Crystal record: K2AgBi (Cmcm)

The starting structure is Materials Project mp-27549.

Method
We optimised the atoms and lattice with plane-wave PBE in VASP, keeping the symmetry. We then ran the hybrid HSE06 (VASP) and revTPSS (VASP) on the result. For comparison we relaxed it with the machine-learned potential PET-OMat-S.

Computing times, on virtual CPUs of a shared server
Method | k-points | One run
PBE (VASP) | 4×4×4 | 2.3 min on 1 CPU
revTPSS (VASP) | 4×4×4 | 7.5 min on 2 CPUs
HSE06 (VASP) | 2×2×2 | 6.8 min on 1 CPU
PET-OMat-S | n/a | under 1 s on 1 CPU
One run is the wall time to compute the 8-atom cell from scratch, at fixed geometry with those k-points, plus any analysis of its bands, orbitals and charges, which differs between methods.

Spin-orbit coupling is left out of the properties listed below, though the crystal holds Bi.

Structure
The crystal is orthorhombic, Cmcm (No. 63), with a = 10.798 Å, b = 8.478 Å, c = 6.481 Å. Its sites are K 8g (0.3264, 0.346, 1/4); Ag 4b (0, 1/2, 0); Bi 4c (0, 0.229, 1/4).

Properties
Property | Method and value
Band gap (eV) | PBE gives 0.69, HSE06 gives 1.16, revTPSS gives 0.79
Formation energy (eV/atom) | PBE gives −0.344, PET-OMat-S gives −0.332
Volume per atom (Å³) | PBE gives 37.08, PET-OMat-S gives 37.29
Bulk modulus (GPa) | PBE gives 16, PET-OMat-S gives 15
Harmonic-mean electron mass (m_e) | PBE gives 0.161, revTPSS gives 0.168
Harmonic-mean hole mass (m_e) | PBE gives 1.26, revTPSS gives 1.21
Shear modulus (GPa) | PBE gives 8, PET-OMat-S gives 9
Debye temperature from elasticity (K) | PBE gives 134, PET-OMat-S gives 138

In PBE the gap is indirect; the valence edge is mainly Bi p. Local-orbital PBEsol in the program SIESTA disagrees on the volume per atom, giving 34.39 Å³.

Experiment
A sample of this composition has been made, with a cell that fits C2221 (quoted by Zeeshan et al., 2025).

Stability
At 0 K, PBE finds no imaginary vibration at the zone centre.